Crystal record: GaBC (P-6m2)

This crystal was derived from AlBC (P-6m2; itself made from AlB2 by substitution) by replacing Al by Ga.

Method
We optimised the atoms and lattice with plane-wave r2SCAN in VASP, keeping the symmetry. We then ran MS2 (GPAW) on the result. For comparison we relaxed it with PBE (VASP) and the machine-learned potential MACE-MPA-0.

Computing times, on virtual CPUs of a shared server
Method | k-points | One run
r2SCAN (VASP) | 14×14×8 | not given
r2SCAN (GPAW) | 14×14×8 | 1.9 min on 2 CPUs
PBE (VASP) | 14×14×8 | not given
MS2 (GPAW) | 14×14×8 | 58 s on 2 CPUs
MACE-MPA-0 | n/a | under 1 s on 1 CPU
One run is the wall time to compute the 3-atom cell from scratch, at fixed geometry with those k-points, plus any analysis of its bands, orbitals and charges, which differs between methods.

A machine-learned potential finds that this structure, once disturbed, distorts and gains at least 168 meV per atom. The density of states is a broadened average over interpolated bands, and can be 20% or more from the value at the Fermi level itself. The formation energy's elemental references include diamond-cubic C. The Fermi velocity is from interpolated bands, which at times puts it 10 to 20% too low.

Properties
Property | r2SCAN | PBE | MACE-MPA-0 | MS2
Formation energy (eV/atom) | 0.265 | 0.242 | 0.184 | n/a
Volume per atom (Å³) | 10.85 | 10.97 | 11.62 | n/a
Density of states at E_F (states/eV per atom) | 0.25 | 0.27 | n/a | 0.21
Highest phonon at Γ (cm⁻¹) | n/a | 694 | 655 | n/a
Mean Fermi velocity (10⁵ m/s) | 7.8 | 7.4 | n/a | 9.0

It has no band gap in r2SCAN, and the states at the Fermi level are mainly C p and Ga s. Local-orbital LDA in the program SIESTA disagrees on the highest TO phonon at Γ, giving 1133 cm⁻¹.

Stability
At 0 K, PBE finds it unstable, with imaginary vibration at the zone centre (down to 115i cm⁻¹). In r2SCAN it is unstable against its elements.

Structure
The crystal is hexagonal (P-6m2). Its primitive cell in POSCAR format:
GaBC
1.0
2.7298 0 0
-1.3649 2.3641 0
0 0 5.0456
B C Ga
1 1 1
Direct
0.3333 0.6667 0.5
0.6667 0.3333 0.5
0 0 0